Relaxed structures: Be4CuAl

Biaxial strain was applied to Be4CuAl in the (110) plane. Positive strain is tensile. The atoms and the rest of the lattice relaxed, so that the only stress is the imposed one.

Be4CuAl (F-43m), relaxed in PBE (VASP):
{"group": "F-43m", "cell": {"a": 6.133}, "sites": [["Al", "4c", 0.25, 0.25, 0.25], ["Be", "16e", 0.1251, 0.1251, 0.6251], ["Cu", "4a", 0, 0, 0]]}

Be4CuAl (F-43m), -1.5% biaxial strain in the (110) plane, relaxed in PBE (VASP):
{"group": "Imm2", "cell": {"a": 4.272, "b": 4.362, "c": 6.041}, "sites": [["Al", "2b", 0, 0.5, 0.2504], ["Be", "4c", 0.2497, 0, 0.3745], ["Be", "4d", 0, 0.25, 0.6252], ["Cu", "2a", 0, 0, 0.0002]]}

Be4CuAl (F-43m), -3% biaxial strain in the (110) plane, relaxed in PBE (VASP):
{"group": "Imm2", "cell": {"a": 4.207, "b": 4.391, "c": 5.949}, "sites": [["Al", "2b", 0, 0.5, 0.2507], ["Be", "4c", 0.2492, 0, 0.3741], ["Be", "4d", 0, 0.2499, 0.6253], ["Cu", "2a", 0, 0, 0.0005]]}

Be4CuAl (F-43m), -4.5% biaxial strain in the (110) plane, relaxed in PBE (VASP):
{"group": "Imm2", "cell": {"a": 4.142, "b": 4.426, "c": 5.857}, "sites": [["Al", "2b", 0, 0.5, 0.7489], ["Be", "4c", 0.2488, 0, 0.6263], ["Be", "4d", 0, 0.2498, 0.3746], ["Cu", "2a", 0, 0, 0.9992]]}

Be4CuAl (F-43m), -4.5% biaxial strain in the (110) plane, other dimensions held, relaxed in PBE (VASP):
{"group": "Imm2", "cell": {"a": 4.142, "b": 4.337, "c": 5.857}, "sites": [["Al", "2b", 0, 0.5, 0.7493], ["Be", "4c", 0.2492, 0, 0.6259], ["Be", "4d", 0, 0.2498, 0.3747], ["Cu", "2a", 0, 0, 0.9994]]}
